NiSnBi2O8 (C2/m)

This crystal was built from NiSnV2O8 (C2/m; itself made from CrVO4 by substitution) by replacing V by Bi.

How was it computed?
The geometry is from PBE (VASP, 520 eV cutoff) under symmetry constraints. Values from the machine-learned potential PET-OMat-S follow a separate relaxation.

Computing times, on virtual CPUs of a shared server
Method | k-points | One run
PBE (VASP) | 6×6×5 | 3.4 min on 4 CPUs
rSCAN (VASP) | 6×6×5 | 4.7 min on 12 CPUs
PET-OMat-S | n/a | under 1 s on 1 CPU
One run is the wall time to compute the 12-atom cell from scratch, at fixed geometry with those k-points, plus any analysis of its bands, orbitals and charges, which differs between methods.

An atom moved by 1.0 Å as the cell relaxed, so its bonds may not be those that it was built with. The cell's proportions changed by 38% as it relaxed. A machine-learned potential finds that this structure, once disturbed, distorts and gains at least 114 meV per atom. The density of states is a broadened average over interpolated bands, and can be 20% or more from the value at the Fermi level itself. The properties listed below are for a state with no moment on Ni. A review of the runs doubts the band gap and density of states from LDA (SIESTA) and rSCAN (VASP), as a missing or small moment may come from starting with too little spin, or none.

Where are the atoms?
data_NiSnBi2O8
_symmetry_space_group_name_H-M 'C2/m'
_symmetry_Int_Tables_number 12
_cell_length_a 10.43
_cell_length_b 5.257
_cell_length_c 6.14
_cell_angle_alpha 90
_cell_angle_beta 100.84
_cell_angle_gamma 90
loop_
_atom_site_label
_atom_site_fract_x
_atom_site_fract_y
_atom_site_fract_z
O1 0.4988 0.2524 0.2182
O2 0.1966 0 0.543
O3 0.1842 0 0.0743
Bi1 0.6729 0 0.1603
Ni1 0 0 0
Sn1 0 0 0.5

What does the calculation predict?
Property | PBE | PET-OMat-S
Formation energy (eV/atom) | −0.908 | n/a
Volume per atom (Å³) | 13.78 | 13.63
Density of states within 0.4 eV of E_F (states/eV per atom) | 0.42 | n/a

It has no band gap in PBE, and the states at the Fermi level are mainly O p. Local-orbital LDA in the program SIESTA disagrees on the formation energy, giving −1.174 eV/atom.

What is known of its stability?
At 0 K, PET-OMat-S finds it unstable, with imaginary vibration at the zone centre (down to 116i cm⁻¹).